Relaxed structures: VRu

In VRu, one V atom in 16 was replaced by Sc or Zn. All runs used one cell of 32 atoms, in which the atoms and the lattice relaxed.

Sc substituting for V in VRu (Pm-3m), 1 in 16, relaxed in r2SCAN:
{"group": "Fm-3m", "cell": {"a": 11.994}, "sites": [["Ru", "32f", 0.1229, 0.1229, 0.3771], ["Ru", "32f", 0.1284, 0.1284, 0.1284], ["Sc", "4a", 0, 0, 0], ["V", "4b", 0, 0, 0.5], ["V", "8c", 0.25, 0.25, 0.25], ["V", "24d", 0, 0.25, 0.25], ["V", "24e", 0, 0, 0.2501]]}

Sc substituting for V in VRu (Pm-3m), 1 in 16, relaxed in PBEsol:
{"group": "Fm-3m", "cell": {"a": 11.928}, "sites": [["Ru", "32f", 0.123, 0.123, 0.377], ["Ru", "32f", 0.1283, 0.1283, 0.1283], ["Sc", "4a", 0, 0, 0], ["V", "4b", 0, 0, 0.5], ["V", "8c", 0.25, 0.25, 0.25], ["V", "24d", 0, 0.25, 0.25], ["V", "24e", 0, 0, 0.2499]]}

Zn substituting for V in VRu (Pm-3m), 1 in 16, relaxed in r2SCAN:
{"group": "Fm-3m", "cell": {"a": 11.942}, "sites": [["Ru", "32f", 0.122, 0.122, 0.378], ["Ru", "32f", 0.1267, 0.1267, 0.1267], ["V", "4b", 0, 0, 0.5], ["V", "8c", 0.25, 0.25, 0.25], ["V", "24d", 0, 0.25, 0.25], ["V", "24e", 0, 0, 0.2445], ["Zn", "4a", 0, 0, 0]]}

Zn substituting for V in VRu (Pm-3m), 1 in 16, relaxed in PBEsol:
{"group": "Fm-3m", "cell": {"a": 11.88}, "sites": [["Ru", "32f", 0.1222, 0.1222, 0.3778], ["Ru", "32f", 0.1265, 0.1265, 0.1265], ["V", "4b", 0, 0, 0.5], ["V", "8c", 0.25, 0.25, 0.25], ["V", "24d", 0, 0.25, 0.25], ["V", "24e", 0, 0, 0.2448], ["Zn", "4a", 0, 0, 0]]}
